Relaxed structures: ScCuOS

Films of ScCuOS with (11-20) faces were cut to different thicknesses. Each has the bulk's composition, and bare surfaces. Indices refer to the conventional cell of the ordered crystal (R-3m). The in-plane lattice was held at the bulk's, and all atoms relaxed.

ScCuOS (R-3m), relaxed in HSE06:
{"group": "R-3m", "cell": {"a": 3.637, "c": 28.674}, "sites": [["Cu", "6c", 0, 0, 0.1923], ["O", "6c", 0, 0, 0.3058], ["S", "6c", 0, 0, 0.1066], ["Sc", "6c", 0, 0, 0.3783]]}

ScCuOS (R-3m), relaxed in PBEsol:
{"group": "R-3m", "cell": {"a": 3.602, "c": 28.367}, "sites": [["Cu", "6c", 0, 0, 0.1923], ["O", "6c", 0, 0, 0.3053], ["S", "6c", 0, 0, 0.1076], ["Sc", "6c", 0, 0, 0.3788]]}

ScCuOS (R-3m), relaxed in r2SCAN+rVV10:
{"group": "R-3m", "cell": {"a": 3.614, "c": 28.582}, "sites": [["Cu", "6c", 0, 0, 0.1918], ["O", "6c", 0, 0, 0.3055], ["S", "6c", 0, 0, 0.1074], ["Sc", "6c", 0, 0, 0.3787]]}

The (11-20) surface of ScCuOS (R-3m), 3.6 Å film, relaxed in HSE06:
16
Lattice="9.7867 0.002 0 -1.3532 6.1532 0 0 0 14.8008" pbc="T T F"
S 6.194 2.275 6.229
S 2.239 3.88 6.229
O 0.495 1.149 6.519
O 7.938 5.006 6.519
Sc 8.333 0.629 6.856
Cu 3.526 2.107 6.902
Cu 4.907 4.048 6.902
Sc 0.101 5.526 6.856
Cu 5.584 0.972 7.898
Sc 0.778 2.449 7.945
Sc 7.656 3.706 7.945
Cu 2.85 5.183 7.898
O 8.615 1.93 8.282
O -0.181 4.225 8.282
S 2.916 0.804 8.572
S 5.518 5.351 8.572

The (11-20) surface of ScCuOS (R-3m), 3.6 Å film, relaxed in PBEsol:
16
Lattice="9.6815 0 0 -1.3398 6.0925 0 0 0 14.8008" pbc="T T F"
S 6.109 2.314 6.215
S 2.233 3.779 6.215
O 0.496 1.149 6.506
O 7.846 4.943 6.506
Sc 8.233 0.634 6.834
Sc 0.109 5.459 6.834
Cu 3.483 2.098 7.013
Cu 4.859 3.995 7.013
Cu 5.529 0.949 7.788
Cu 2.813 5.144 7.788
Sc 0.779 2.412 7.966
Sc 7.563 3.68 7.966
O 8.516 1.897 8.295
O -0.174 4.196 8.295
S 2.903 0.733 8.586
S 5.439 5.36 8.586

The (11-20) surface of ScCuOS (R-3m), 3.6 Å film, relaxed in r2SCAN:
16
Lattice="9.7809 0.007 0 -1.3492 6.1352 0 0 0 14.8008" pbc="T T F"
S 6.184 2.316 6.218
S 2.248 3.826 6.218
O 0.498 1.154 6.509
O 7.934 4.988 6.509
Sc 8.326 0.64 6.837
Sc 0.106 5.502 6.837
Cu 3.52 2.124 7.004
Cu 4.912 4.018 7.004
Cu 5.587 0.95 7.797
Cu 2.845 5.192 7.797
Sc 0.781 2.435 7.964
Sc 7.651 3.707 7.964
O 8.608 1.92 8.292
O -0.177 4.222 8.292
S 2.922 0.758 8.583
S 5.51 5.384 8.583

The (11-20) surface of ScCuOS (R-3m), 3.6 Å film, relaxed in r2SCAN+rVV10:
16
Lattice="9.7532 0.0081 0 -1.3446 6.1144 0 0 0 14.8008" pbc="T T F"
S 6.164 2.306 6.215
S 2.244 3.816 6.215
O 0.498 1.155 6.506
O 7.911 4.968 6.506
Sc 8.299 0.639 6.832
Sc 0.11 5.484 6.832
Cu 3.514 2.112 6.995
Cu 4.894 4.01 6.995
Cu 5.567 0.953 7.805
Cu 2.842 5.17 7.805
Sc 0.782 2.427 7.968
Sc 7.627 3.696 7.968
O 8.583 1.911 8.295
O -0.175 4.212 8.295
S 2.917 0.759 8.586
S 5.492 5.363 8.586

The (11-20) surface of ScCuOS (R-3m), 5.4 Å film, relaxed in HSE06:
24
Lattice="9.7867 0.002 0 -1.3532 6.1532 0 0 0 16.6016" pbc="T T F"
S 6.107 2.293 6.228
S 2.327 3.862 6.228
O 0.546 1.133 6.632
Cu 3.739 1.99 6.633
Cu 4.694 4.165 6.633
O 7.888 5.022 6.632
Sc 8.387 0.706 6.698
Sc 0.047 5.449 6.698
S 3.032 0.635 8.301
Cu 5.642 1.469 8.301
O 8.55 1.92 8.301
Sc 0.9 2.34 8.301
Sc 7.534 3.815 8.301
O -0.116 4.235 8.301
Cu 2.791 4.686 8.301
S 5.402 5.52 8.301
Sc 8.387 0.706 9.903
Sc 0.047 5.449 9.903
O 0.546 1.133 9.97
Cu 3.739 1.99 9.968
Cu 4.694 4.165 9.968
O 7.888 5.022 9.97
S 6.107 2.293 10.373
S 2.327 3.862 10.373

The (11-20) surface of ScCuOS (R-3m), 5.4 Å film, relaxed in PBEsol:
24
Lattice="9.6815 0 0 -1.3398 6.0925 0 0 0 16.6016" pbc="T T F"
S 5.984 2.26 6.222
S 2.357 3.833 6.222
O 0.546 1.134 6.622
O 7.795 4.958 6.622
Sc 8.282 0.703 6.696
Sc 0.06 5.389 6.696
Cu 3.588 2.027 6.801
Cu 4.753 4.066 6.801
S 3.045 0.53 8.301
Cu 5.568 1.542 8.301
O 8.452 1.907 8.301
Sc 0.9 2.303 8.301
Sc 7.441 3.789 8.301
O -0.111 4.186 8.301
Cu 2.773 4.55 8.301
S 5.297 5.562 8.301
Cu 3.588 2.027 9.801
Cu 4.753 4.066 9.801
Sc 8.282 0.703 9.905
Sc 0.06 5.389 9.905
O 0.546 1.134 9.98
O 7.795 4.958 9.98
S 5.984 2.26 10.379
S 2.357 3.833 10.379

The (11-20) surface of ScCuOS (R-3m), 5.4 Å film, relaxed in r2SCAN:
24
Lattice="9.7809 0.007 0 -1.3492 6.1352 0 0 0 16.6016" pbc="T T F"
S 6.067 2.29 6.227
S 2.364 3.853 6.227
O 0.545 1.139 6.62
O 7.886 5.004 6.62
Sc 8.374 0.711 6.688
Cu 3.682 2.025 6.746
Cu 4.75 4.117 6.746
Sc 0.058 5.431 6.688
S 3.051 0.58 8.301
Cu 5.633 1.521 8.301
O 8.541 1.922 8.301
Sc 0.901 2.328 8.301
Sc 7.53 3.814 8.301
O -0.109 4.22 8.301
Cu 2.799 4.622 8.301
S 5.381 5.562 8.301
Sc 8.374 0.711 9.914
Cu 3.682 2.025 9.855
Cu 4.75 4.117 9.855
Sc 0.058 5.431 9.914
O 0.545 1.139 9.981
O 7.886 5.004 9.981
S 6.067 2.29 10.375
S 2.364 3.853 10.375

The (11-20) surface of ScCuOS (R-3m), 5.4 Å film, relaxed in r2SCAN+rVV10:
24
Lattice="9.7532 0.0081 0 -1.3446 6.1144 0 0 0 16.6016" pbc="T T F"
S 6.049 2.281 6.227
S 2.359 3.841 6.227
O 0.546 1.139 6.619
O 7.863 4.984 6.619
Sc 8.346 0.711 6.686
Cu 3.677 2.013 6.746
Cu 4.731 4.109 6.746
Sc 0.062 5.412 6.686
S 3.045 0.579 8.301
Cu 5.615 1.514 8.301
O 8.515 1.916 8.301
Sc 0.902 2.321 8.301
Sc 7.506 3.802 8.301
O -0.107 4.207 8.301
Cu 2.794 4.608 8.301
S 5.364 5.544 8.301
Sc 8.346 0.711 9.915
Cu 3.677 2.013 9.856
Cu 4.731 4.109 9.856
Sc 0.062 5.412 9.915
O 0.546 1.139 9.983
O 7.863 4.984 9.983
S 6.049 2.281 10.375
S 2.359 3.841 10.375

The (11-20) surface of ScCuOS (R-3m), 7.2 Å film, relaxed in HSE06:
32
Lattice="9.7867 0.002 0 -1.3532 6.1532 0 0 0 18.4024" pbc="T T F"
S 6.516 2.21 5.932
S 1.917 3.945 5.932
O 0.499 1.148 6.696
Cu 3.192 2.375 6.747
Cu 5.242 3.78 6.747
O 7.935 5.007 6.696
Sc 8.341 0.67 6.805
Sc 0.092 5.485 6.805
Cu 5.324 1.204 7.544
Cu 3.11 4.951 7.544
Sc 0.802 2.371 8.223
Sc 7.632 3.784 8.223
S 3.158 0.747 8.268
S 5.275 5.408 8.268
O 8.492 1.893 8.429
O -0.058 4.262 8.429
O 0.618 1.186 9.973
O 7.815 4.969 9.973
S 5.952 2.332 10.134
S 2.482 3.824 10.134
Sc 8.309 0.708 10.18
Sc 0.125 5.447 10.18
Cu 3.786 1.874 10.858
Cu 4.647 4.281 10.858
Sc 0.769 2.408 11.598
Sc 7.665 3.747 11.598
Cu 5.918 0.703 11.656
O 8.611 1.931 11.706
O -0.178 4.224 11.706
Cu 2.515 5.452 11.656
S 2.594 0.869 12.47
S 5.84 5.286 12.47

The (11-20) surface of ScCuOS (R-3m), 7.2 Å film, relaxed in PBEsol:
32
Lattice="9.6815 0 0 -1.3398 6.0925 0 0 0 18.4024" pbc="T T F"
S 6.388 2.217 6.008
S 1.953 3.875 6.008
O 0.495 1.148 6.678
O 7.846 4.945 6.678
Sc 8.236 0.657 6.812
Sc 0.106 5.436 6.812
Cu 3.206 2.347 6.881
Cu 5.136 3.745 6.881
Cu 5.293 1.198 7.653
Cu 3.049 4.895 7.653
Sc 0.8 2.357 8.221
Sc 7.541 3.735 8.221
S 3.138 0.714 8.341
S 5.203 5.379 8.341
O 8.401 1.864 8.429
O -0.059 4.229 8.429
O 0.611 1.182 9.973
O 7.731 4.91 9.973
S 5.873 2.332 10.061
S 2.468 3.76 10.061
Sc 8.211 0.689 10.181
Sc 0.13 5.403 10.181
Cu 3.719 1.848 10.75
Cu 4.623 4.244 10.75
Cu 5.806 0.699 11.522
Cu 2.536 5.394 11.522
Sc 0.776 2.389 11.59
Sc 7.566 3.703 11.59
O 8.516 1.898 11.724
O -0.174 4.194 11.724
S 2.623 0.829 12.395
S 5.718 5.263 12.395

The (11-20) surface of ScCuOS (R-3m), 7.2 Å film, relaxed in r2SCAN:
32
Lattice="9.7809 0.007 0 -1.3492 6.1352 0 0 0 18.4024" pbc="T T F"
S 6.515 2.234 5.919
S 1.917 3.908 5.919
O 0.495 1.154 6.683
O 7.937 4.988 6.683
Sc 8.327 0.671 6.79
Cu 3.206 2.41 6.815
Cu 5.225 3.733 6.815
Sc 0.104 5.471 6.79
Cu 5.292 1.19 7.45
Cu 3.139 4.952 7.45
S 3.18 0.725 8.246
Sc 0.806 2.364 8.221
Sc 7.625 3.778 8.221
S 5.251 5.417 8.246
O 8.477 1.887 8.43
O -0.045 4.255 8.43
O 0.629 1.187 9.972
O 7.803 4.955 9.972
Sc 8.3 0.71 10.181
S 5.926 2.349 10.156
S 2.506 3.793 10.156
Sc 0.132 5.432 10.181
Cu 3.814 1.884 10.953
Cu 4.618 4.258 10.953
Cu 5.9 0.665 11.588
Sc 0.779 2.403 11.612
Sc 7.653 3.739 11.612
Cu 2.532 5.477 11.588
O 8.612 1.921 11.72
O -0.18 4.221 11.72
S 2.591 0.841 12.483
S 5.84 5.302 12.483

The (11-20) surface of ScCuOS (R-3m), 7.2 Å film, relaxed in r2SCAN+rVV10:
32
Lattice="9.7532 0.0081 0 -1.3446 6.1144 0 0 0 18.4024" pbc="T T F"
S 6.464 2.222 5.958
S 1.944 3.901 5.958
O 0.499 1.153 6.679
O 7.91 4.97 6.679
Sc 8.304 0.669 6.795
Cu 3.215 2.383 6.844
Cu 5.193 3.739 6.844
Sc 0.105 5.453 6.795
Cu 5.296 1.2 7.556
Cu 3.112 4.923 7.556
Sc 0.808 2.363 8.224
Sc 7.6 3.76 8.224
S 3.16 0.721 8.296
S 5.248 5.401 8.296
O 8.461 1.88 8.428
O -0.053 4.243 8.428
O 0.62 1.185 9.974
O 7.789 4.937 9.974
S 5.921 2.344 10.106
S 2.488 3.779 10.106
Sc 8.273 0.703 10.178
Sc 0.136 5.42 10.178
Cu 3.784 1.866 10.847
Cu 4.624 4.257 10.847
Cu 5.865 0.682 11.558
Sc 0.777 2.396 11.608
Sc 7.631 3.726 11.608
Cu 2.543 5.441 11.558
O 8.582 1.913 11.723
O -0.174 4.21 11.723
S 2.617 0.843 12.444
S 5.792 5.279 12.444

The (11-20) surface of ScCuOS (R-3m), 9.0 Å film, relaxed in HSE06:
40
Lattice="9.7867 0.002 0 -1.3532 6.1532 0 0 0 20.2033" pbc="T T F"
S 6.548 2.194 5.863
S 1.886 3.961 5.863
O 0.548 1.14 6.736
Cu 3.152 2.384 6.671
Cu 5.282 3.771 6.671
O 7.885 5.015 6.736
Sc 8.396 0.709 6.774
Sc 0.037 5.446 6.774
Cu 5.318 1.222 7.453
Cu 3.116 4.933 7.453
S 3.172 0.721 8.176
S 5.262 5.434 8.176
Sc 0.841 2.365 8.346
Sc 7.593 3.79 8.346
O 8.545 1.892 8.432
O -0.112 4.263 8.432
Sc 8.272 0.745 10.102
O 0.632 1.151 10.102
Cu 3.871 1.835 10.102
S 6.102 2.391 10.102
S 2.331 3.764 10.102
Cu 4.563 4.32 10.102
O 7.802 5.004 10.102
Sc 0.162 5.41 10.102
O 8.545 1.892 11.772
O -0.112 4.263 11.772
Sc 0.841 2.365 11.857
Sc 7.593 3.79 11.857
S 3.172 0.721 12.028
S 5.262 5.434 12.028
Cu 5.318 1.222 12.751
Cu 3.116 4.933 12.751
Sc 8.396 0.709 13.429
Sc 0.037 5.446 13.429
O 0.548 1.14 13.467
Cu 3.152 2.384 13.532
Cu 5.282 3.771 13.532
O 7.885 5.015 13.467
S 6.548 2.194 14.34
S 1.886 3.961 14.34

The (11-20) surface of ScCuOS (R-3m), 9.0 Å film, relaxed in PBEsol:
40
Lattice="9.6815 0 0 -1.3398 6.0925 0 0 0 20.2033" pbc="T T F"
S 6.324 2.192 6.061
S 2.017 3.901 6.061
O 0.533 1.142 6.712
O 7.808 4.95 6.712
Sc 8.277 0.697 6.788
Cu 3.23 2.31 6.849
Cu 5.112 3.782 6.849
Sc 0.065 5.396 6.788
Cu 5.318 1.313 7.875
Cu 3.023 4.78 7.875
S 3.1 0.648 8.264
Sc 0.84 2.345 8.323
Sc 7.501 3.747 8.323
S 5.241 5.445 8.264
O 8.448 1.874 8.431
O -0.106 4.218 8.431
Sc 8.199 0.708 10.102
O 0.61 1.167 10.102
Cu 3.741 1.848 10.102
S 5.976 2.31 10.102
S 2.366 3.782 10.102
Cu 4.601 4.244 10.102
O 7.731 4.925 10.102
Sc 0.142 5.384 10.102
O 8.448 1.874 11.772
O -0.106 4.218 11.772
S 3.1 0.648 11.939
Sc 0.84 2.345 11.88
Sc 7.501 3.747 11.88
S 5.241 5.445 11.939
Cu 5.318 1.313 12.328
Cu 3.023 4.78 12.328
Sc 8.277 0.697 13.415
Cu 3.23 2.31 13.354
Cu 5.112 3.782 13.354
Sc 0.065 5.396 13.415
O 0.533 1.142 13.492
O 7.808 4.95 13.492
S 6.324 2.192 14.142
S 2.017 3.901 14.142

The (11-20) surface of ScCuOS (R-3m), 9.0 Å film, relaxed in r2SCAN:
40
Lattice="9.7809 0.007 0 -1.3492 6.1352 0 0 0 20.2033" pbc="T T F"
S 6.529 2.218 5.883
S 1.903 3.924 5.883
O 0.548 1.146 6.723
O 7.884 4.996 6.723
Sc 8.385 0.709 6.767
Cu 3.186 2.411 6.757
Cu 5.246 3.732 6.757
Sc 0.047 5.433 6.767
Cu 5.292 1.21 7.418
Cu 3.14 4.932 7.418
S 3.187 0.705 8.193
S 5.245 5.437 8.193
Sc 0.846 2.363 8.346
Sc 7.586 3.779 8.346
O 8.535 1.888 8.43
O -0.103 4.254 8.43
Sc 8.253 0.741 10.102
O 0.634 1.153 10.102
Cu 3.862 1.84 10.102
S 6.078 2.392 10.102
S 2.354 3.75 10.102
Cu 4.569 4.302 10.102
O 7.798 4.989 10.102
Sc 0.179 5.401 10.102
O 8.535 1.888 11.773
O -0.103 4.254 11.773
Sc 0.846 2.363 11.858
Sc 7.586 3.779 11.858
S 3.187 0.705 12.01
S 5.245 5.437 12.01
Cu 5.292 1.21 12.786
Cu 3.14 4.932 12.786
Sc 8.385 0.709 13.436
Cu 3.186 2.411 13.446
Cu 5.246 3.732 13.446
Sc 0.047 5.433 13.436
O 0.548 1.146 13.48
O 7.884 4.996 13.48
S 6.529 2.218 14.32
S 1.903 3.924 14.32

The (11-20) surface of ScCuOS (R-3m), 9.0 Å film, relaxed in r2SCAN+rVV10:
40
Lattice="9.7532 0.0081 0 -1.3446 6.1144 0 0 0 20.2033" pbc="T T F"
S 6.47 2.211 5.937
S 1.939 3.912 5.937
O 0.545 1.146 6.717
O 7.864 4.977 6.717
Sc 8.355 0.707 6.77
Cu 3.202 2.379 6.792
Cu 5.206 3.743 6.792
Sc 0.054 5.415 6.77
Cu 5.298 1.233 7.561
Cu 3.11 4.889 7.561
S 3.154 0.685 8.224
S 5.255 5.438 8.224
Sc 0.844 2.357 8.341
Sc 7.565 3.765 8.341
O 8.512 1.883 8.43
O -0.103 4.239 8.43
Sc 8.235 0.73 10.102
O 0.625 1.158 10.102
Cu 3.841 1.841 10.102
S 6.052 2.366 10.102
S 2.356 3.756 10.102
Cu 4.567 4.281 10.102
O 7.783 4.964 10.102
Sc 0.174 5.392 10.102
O 8.512 1.883 11.773
O -0.103 4.239 11.773
Sc 0.844 2.357 11.863
Sc 7.565 3.765 11.863
S 3.154 0.685 11.979
S 5.255 5.438 11.979
Cu 5.298 1.233 12.642
Cu 3.11 4.889 12.642
Sc 8.355 0.707 13.434
Cu 3.202 2.379 13.411
Cu 5.206 3.743 13.411
Sc 0.054 5.415 13.434
O 0.545 1.146 13.486
O 7.864 4.977 13.486
S 6.47 2.211 14.266
S 1.939 3.912 14.266
